Relaxed structures: TiV4W

In TiV4W, every W atom was replaced by Cr, Nb or Mo. Each began in the structure of TiV4W, and the atoms and the lattice relaxed within its symmetry.

TiV4W (F-43m), relaxed in PBEsol (our DFT code):
{"group": "F-43m", "cell": {"a": 6.951}, "sites": [["Ti", "4a", 0, 0, 0], ["V", "16e", 0.1252, 0.1252, 0.6252], ["W", "4c", 0.25, 0.25, 0.25]]}

TiV4W (F-43m), relaxed in OFR2 (VASP):
{"group": "F-43m", "cell": {"a": 6.974}, "sites": [["Ti", "4a", 0, 0, 0], ["V", "16e", 0.1252, 0.1252, 0.6252], ["W", "4c", 0.25, 0.25, 0.25]]}

TiV4W (F-43m), relaxed in HSEsol (our DFT code):
{"group": "F-43m", "cell": {"a": 6.91}, "sites": [["Ti", "4a", 0, 0, 0], ["V", "16e", 0.1258, 0.1258, 0.6258], ["W", "4c", 0.25, 0.25, 0.25]]}

TiV4W (F-43m), relaxed in HSE06 (our DFT code):
{"group": "F-43m", "cell": {"a": 6.963}, "sites": [["Ti", "4a", 0, 0, 0], ["V", "16e", 0.126, 0.126, 0.626], ["W", "4c", 0.25, 0.25, 0.25]]}

TiV4Cr (F-43m), relaxed in r2SCAN (VASP) (doubtful: a missing or small moment may come from starting with too little spin, or none):
{"group": "F-43m", "cell": {"a": 6.923}, "sites": [["Cr", "4c", 0.25, 0.25, 0.25], ["Ti", "4a", 0, 0, 0], ["V", "16e", 0.1253, 0.1253, 0.6253]]}

TiV4Cr (F-43m), relaxed in OFR2 (VASP):
{"group": "F-43m", "cell": {"a": 6.891}, "sites": [["Cr", "4c", 0.25, 0.25, 0.25], ["Ti", "4a", 0, 0, 0], ["V", "16e", 0.1253, 0.1253, 0.6253]]}

TiV4Cr (F-43m), relaxed in HSEsol (our DFT code):
{"group": "F-43m", "cell": {"a": 6.811}, "sites": [["Cr", "4c", 0.25, 0.25, 0.25], ["Ti", "4a", 0, 0, 0], ["V", "16e", 0.1257, 0.1257, 0.6257]]}

TiV4Cr (F-43m), relaxed in HSE06 (our DFT code):
{"group": "F-43m", "cell": {"a": 6.869}, "sites": [["Cr", "4c", 0.25, 0.25, 0.25], ["Ti", "4a", 0, 0, 0], ["V", "16e", 0.1258, 0.1258, 0.6258]]}

TiV4Nb (F-43m), relaxed in PBEsol (our DFT code):
{"group": "F-43m", "cell": {"a": 7.035}, "sites": [["Nb", "4c", 0.25, 0.25, 0.25], ["Ti", "4a", 0, 0, 0], ["V", "16e", 0.1252, 0.1252, 0.6252]]}

TiV4Nb (F-43m), relaxed in OFR2 (VASP):
{"group": "F-43m", "cell": {"a": 7.062}, "sites": [["Nb", "4c", 0.25, 0.25, 0.25], ["Ti", "4a", 0, 0, 0], ["V", "16e", 0.1252, 0.1252, 0.6252]]}

TiV4Nb (F-43m), relaxed in HSEsol (our DFT code):
{"group": "F-43m", "cell": {"a": 6.994}, "sites": [["Nb", "4c", 0.25, 0.25, 0.25], ["Ti", "4a", 0, 0, 0], ["V", "16e", 0.1254, 0.1254, 0.6254]]}

TiV4Nb (F-43m), relaxed in HSE06 (our DFT code):
{"group": "F-43m", "cell": {"a": 7.051}, "sites": [["Nb", "4c", 0.25, 0.25, 0.25], ["Ti", "4a", 0, 0, 0], ["V", "16e", 0.1253, 0.1253, 0.6253]]}

TiV4Mo (F-43m), relaxed in OFR2 (VASP):
{"group": "F-43m", "cell": {"a": 6.983}, "sites": [["Mo", "4c", 0.25, 0.25, 0.25], ["Ti", "4a", 0, 0, 0], ["V", "16e", 0.1252, 0.1252, 0.6252]]}

TiV4Mo (F-43m), relaxed in HSEsol (our DFT code):
{"group": "F-43m", "cell": {"a": 6.914}, "sites": [["Mo", "4c", 0.25, 0.25, 0.25], ["Ti", "4a", 0, 0, 0], ["V", "16e", 0.1258, 0.1258, 0.6258]]}

TiV4Mo (F-43m), relaxed in HSE06 (our DFT code):
{"group": "F-43m", "cell": {"a": 6.968}, "sites": [["Mo", "4c", 0.25, 0.25, 0.25], ["Ti", "4a", 0, 0, 0], ["V", "16e", 0.1259, 0.1259, 0.6259]]}

TiV4Cr (F-43m), held on the lattice of TiV4W, spin-polarized, relaxed in PBEsol (our DFT code):
{"group": "F-43m", "cell": {"a": 6.951}, "sites": [["Cr", "4c", 0.25, 0.25, 0.25], ["Ti", "4a", 0, 0, 0], ["V", "16e", 0.1253, 0.1253, 0.6253]]}

TiV4Cr (F-43m), held on the lattice of TiV4W, spin-polarized, relaxed in r2SCAN (VASP) (doubtful):
{"group": "F-43m", "cell": {"a": 7.007}, "sites": [["Cr", "4c", 0.25, 0.25, 0.25], ["Ti", "4a", 0, 0, 0], ["V", "16e", 0.1252, 0.1252, 0.6252]]}
